Relaxed structures: Cu4OSe

Films of Cu4OSe with (110) faces were cut to different thicknesses. Each has the bulk's composition, and bare surfaces. The in-plane lattice was held at the bulk's, and all atoms relaxed.

The (110) surface of Cu4OSe (P-43m), 6.6 Å film, relaxed in PBEsol:
12
Lattice="4.6664 0 0 0 6.5993 0 0 0 19.2821" pbc="T T F"
Se 2.37 0 7.49
Cu 2.951 3.3 8.005
Cu 1.12 1.751 8.249
Cu 1.12 4.848 8.249
O 0.113 3.3 8.477
Cu 3.992 0 9.066
Cu 3.992 3.3 10.216
O 0.113 0 10.805
Cu 1.12 1.548 11.033
Cu 1.12 5.051 11.033
Cu 2.951 0 11.277
Se 2.37 3.3 11.792

The (110) surface of Cu4OSe (P-43m), 9.9 Å film, relaxed in PBEsol:
18
Lattice="4.6664 0 0 0 6.5993 0 0 0 22.5811" pbc="T T F"
Se 2.19 0 8.079
O 4.389 3.3 8.148
Cu 0.772 1.758 8.233
Cu 0.772 4.841 8.233
Cu 2.628 3.3 8.906
Cu 3.482 0 9.943
Cu 0.347 3.3 10.095
O 0.116 0 11.291
Cu 1.476 1.335 11.291
Se 2.769 3.3 11.291
Cu 1.476 5.264 11.291
Cu 0.347 3.3 12.486
Cu 3.482 0 12.638
Cu 2.628 3.3 13.675
Cu 0.772 1.758 14.348
Cu 0.772 4.841 14.348
O 4.389 3.3 14.433
Se 2.19 0 14.502

The (110) surface of Cu4OSe (P-43m), 13.2 Å film, relaxed in PBEsol:
24
Lattice="4.6664 0 0 0 6.5993 0 0 0 25.8801" pbc="T T F"
Se 1.972 0 8.014
Cu 0.625 1.802 8.421
O 4.203 3.3 8.398
Cu 0.625 4.797 8.421
Cu 2.463 3.3 9.235
Cu 3.602 0 9.606
Cu 0.142 3.3 10.448
Cu 1.66 1.32 10.798
Cu 1.66 5.279 10.798
O 0.246 0 10.969
Se 2.637 3.3 11.646
Cu 3.494 0 12.15
Cu 3.494 3.3 13.73
Se 2.637 0 14.234
O 0.246 3.3 14.911
Cu 1.66 1.979 15.082
Cu 1.66 4.62 15.082
Cu 0.142 0 15.432
Cu 3.602 3.3 16.274
Cu 2.463 0 16.645
O 4.203 0 17.482
Cu 0.625 1.498 17.459
Cu 0.625 5.102 17.459
Se 1.972 3.3 17.866
